Relaxed structures: RuPdGaAl

The amount of Ni in RuPdGaAl was varied, by putting it in place of one Al atom in cells of 32 and 16 atoms. In each cell the atoms and the lattice relaxed.

RuPdGaAl (F-43m), relaxed in PBEsol (our DFT code):
{"group": "F-43m", "cell": {"a": 6.01}, "sites": [["Al", "4d", 0.25, 0.25, 0.75], ["Ga", "4c", 0.25, 0.25, 0.25], ["Pd", "4b", 0, 0, 0.5], ["Ru", "4a", 0, 0, 0]]}

RuPdGaAl (F-43m), relaxed in vdW-DF2 (VASP):
{"group": "F-43m", "cell": {"a": 6.233}, "sites": [["Al", "4d", 0.25, 0.25, 0.75], ["Ga", "4c", 0.25, 0.25, 0.25], ["Pd", "4b", 0, 0, 0.5], ["Ru", "4a", 0, 0, 0]]}

RuPdGaAl (F-43m), relaxed in vdW-DF-cx (Quantum ESPRESSO):
{"group": "F-43m", "cell": {"a": 6.02}, "sites": [["Al", "4d", 0.25, 0.25, 0.75], ["Ga", "4c", 0.25, 0.25, 0.25], ["Pd", "4b", 0, 0, 0.5], ["Ru", "4a", 0, 0, 0]]}

RuPdGaAl (F-43m), relaxed in HSE06 (our DFT code):
{"group": "F-43m", "cell": {"a": 6.016}, "sites": [["Al", "4d", 0.25, 0.25, 0.75], ["Ga", "4c", 0.25, 0.25, 0.25], ["Pd", "4b", 0, 0, 0.5], ["Ru", "4a", 0, 0, 0]]}

Ni substituting for Al in RuPdGaAl (F-43m), 12.5% Ni, relaxed in r2SCAN (our DFT code):
{"group": "F-43m", "cell": {"a": 12.027}, "sites": [["Al", "4b", 0, 0, 0.5], ["Al", "24g", 0.0001, 0.25, 0.75], ["Ga", "4c", 0.25, 0.25, 0.25], ["Ga", "4d", 0.25, 0.25, 0.75], ["Ga", "24f", 0, 0, 0.2456], ["Ni", "4a", 0, 0, 0], ["Pd", "16e", 0.1251, 0.1251, 0.3749], ["Pd", "16e", 0.1268, 0.1268, 0.8732], ["Ru", "16e", 0.1237, 0.1237, 0.6237], ["Ru", "16e", 0.125, 0.125, 0.125]]}

Ni substituting for Al in RuPdGaAl (F-43m), 12.5% Ni, relaxed in PBEsol (our DFT code):
{"group": "F-43m", "cell": {"a": 11.993}, "sites": [["Al", "4b", 0, 0, 0.5], ["Al", "24g", 0.0001, 0.25, 0.75], ["Ga", "4c", 0.25, 0.25, 0.25], ["Ga", "4d", 0.25, 0.25, 0.75], ["Ga", "24f", 0, 0, 0.2455], ["Ni", "4a", 0, 0, 0], ["Pd", "16e", 0.1251, 0.1251, 0.3749], ["Pd", "16e", 0.1266, 0.1266, 0.8734], ["Ru", "16e", 0.1237, 0.1237, 0.6238], ["Ru", "16e", 0.1249, 0.1249, 0.1249]]}

Ni substituting for Al in RuPdGaAl (F-43m), 12.5% Ni, relaxed in vdW-DF2 (VASP):
{"group": "F-43m", "cell": {"a": 12.441}, "sites": [["Al", "4b", 0, 0, 0.5], ["Al", "24g", 0.0001, 0.25, 0.75], ["Ga", "4c", 0.25, 0.25, 0.25], ["Ga", "4d", 0.25, 0.25, 0.75], ["Ga", "24f", 0, 0, 0.2439], ["Ni", "4a", 0, 0, 0], ["Pd", "16e", 0.1246, 0.1246, 0.3754], ["Pd", "16e", 0.1278, 0.1278, 0.8722], ["Ru", "16e", 0.1234, 0.1234, 0.6234], ["Ru", "16e", 0.1262, 0.1262, 0.1262]]}

Ni substituting for Al in RuPdGaAl (F-43m), 12.5% Ni, relaxed in HSE06 (our DFT code):
{"group": "F-43m", "cell": {"a": 12.006}, "sites": [["Al", "4b", 0, 0, 0.5], ["Al", "24g", 0.0001, 0.25, 0.25], ["Ga", "4c", 0.25, 0.25, 0.25], ["Ga", "4d", 0.25, 0.25, 0.75], ["Ga", "24f", 0, 0, 0.2447], ["Ni", "4a", 0, 0, 0], ["Pd", "16e", 0.1248, 0.1248, 0.3752], ["Pd", "16e", 0.1271, 0.1271, 0.8729], ["Ru", "16e", 0.1237, 0.1237, 0.6237], ["Ru", "16e", 0.1257, 0.1257, 0.1257]]}

Ni substituting for Al in RuPdGaAl (F-43m), 25% Ni, relaxed in r2SCAN (our DFT code):
{"group": "P-43m", "cell": {"a": 6.003}, "sites": [["Al", "3c", 0, 0.5, 0.5], ["Ga", "1b", 0.5, 0.5, 0.5], ["Ga", "3d", 0, 0, 0.5], ["Ni", "1a", 0, 0, 0], ["Pd", "4e", 0.2529, 0.2529, 0.2529], ["Ru", "4e", 0.248, 0.248, 0.752]]}

Ni substituting for Al in RuPdGaAl (F-43m), 25% Ni, relaxed in PBEsol (our DFT code):
{"group": "P-43m", "cell": {"a": 5.984}, "sites": [["Al", "3c", 0, 0.5, 0.5], ["Ga", "1b", 0.5, 0.5, 0.5], ["Ga", "3d", 0, 0, 0.5], ["Ni", "1a", 0, 0, 0], ["Pd", "4e", 0.2527, 0.2527, 0.2527], ["Ru", "4e", 0.2477, 0.2477, 0.7523]]}

Ni substituting for Al in RuPdGaAl (F-43m), 25% Ni, relaxed in vdW-DF2 (VASP):
{"group": "P-43m", "cell": {"a": 6.212}, "sites": [["Al", "3c", 0, 0.5, 0.5], ["Ga", "1b", 0.5, 0.5, 0.5], ["Ga", "3d", 0, 0, 0.5], ["Ni", "1a", 0, 0, 0], ["Pd", "4e", 0.2536, 0.2536, 0.2536], ["Ru", "4e", 0.2498, 0.2498, 0.7502]]}

Ni substituting for Al in RuPdGaAl (F-43m), 25% Ni, relaxed in vdW-DF-cx (Quantum ESPRESSO):
{"group": "P-43m", "cell": {"a": 5.993}, "sites": [["Al", "3c", 0, 0.5, 0.5], ["Ga", "1b", 0.5, 0.5, 0.5], ["Ga", "3d", 0, 0, 0.5], ["Ni", "1a", 0, 0, 0], ["Pd", "4e", 0.2526, 0.2526, 0.2526], ["Ru", "4e", 0.2479, 0.2479, 0.7521]]}

Ni substituting for Al in RuPdGaAl (F-43m), 25% Ni, relaxed in HSE06 (our DFT code):
{"group": "P-43m", "cell": {"a": 5.992}, "sites": [["Al", "3c", 0, 0.5, 0.5], ["Ga", "1b", 0.5, 0.5, 0.5], ["Ga", "3d", 0, 0, 0.5], ["Ni", "1a", 0, 0, 0], ["Pd", "4e", 0.2527, 0.2527, 0.2527], ["Ru", "4e", 0.2494, 0.2494, 0.7506]]}
